Relaxed structures: WRe3O12

The amount of N in WRe3O12 was varied, by putting it in place of one O atom (site 1 of 12) in cells of 32 and 16 atoms. In each cell the atoms and the lattice relaxed.

N substituting for O (site 1 of 12) in WRe3O12 (Pmm2), 4.17% N, relaxed in rVV10:
32
Lattice="-3.7935 -0.0026 3.7817 3.7935 0.0026 3.7817 -0.0095 14.0544 -3.7817" pbc="T T T"
O 0.034 10.905 -1.891
Re -0.006 12.606 -1.891
O -1.904 10.175 -0.053
Re -0.001 1.426 0
O -0.002 3.11 0
O -0.006 8.302 0
Re -1.902 8.469 -0.002
Re 1.891 8.471 0.002
O -0.009 13.161 0
O 1.89 10.178 0.053
O -0.04 0.831 1.891
N -1.899 3.794 1.891
O 1.894 3.815 1.891
W -1.9 5.497 1.891
W 1.893 5.534 1.891
O 0.024 5.847 1.891
O 1.891 8.058 1.891
O -1.902 8.158 1.891
O -0.049 10.905 1.891
Re -0.012 12.606 1.891
O 1.888 12.723 1.891
O -1.905 12.792 1.891
O 1.896 1.231 3.744
O -1.898 1.229 3.82
Re -0.001 1.426 3.782
O -0.002 3.11 3.782
O -1.901 6.185 3.8
O 1.893 6.187 3.763
O -0.006 8.302 3.782
O -0.009 13.161 3.782
O 0.039 0.831 5.673
O -0.032 5.847 5.673

N substituting for O (site 1 of 12) in WRe3O12 (Pmm2), 8.33% N, relaxed in rVV10:
16
Lattice="0 0 -3.7966 -3.7876 -0.0026 0 -0.0094 13.9248 0" pbc="T T T"
O -0.001 0.837 -1.898
N -1.896 3.715 -1.898
W -1.897 5.432 -1.898
O -0.004 5.811 -1.898
O -1.899 8.101 -1.898
O -0.007 10.799 -1.898
Re -0.008 12.498 -1.898
O -1.902 12.651 -1.898
O -1.895 1.203 0
Re -0.001 1.447 0
O -0.002 3.124 0
O -1.898 6.167 0
O -0.006 8.192 0
Re -1.899 8.353 0
O -1.901 10.071 0
O -0.009 12.987 0
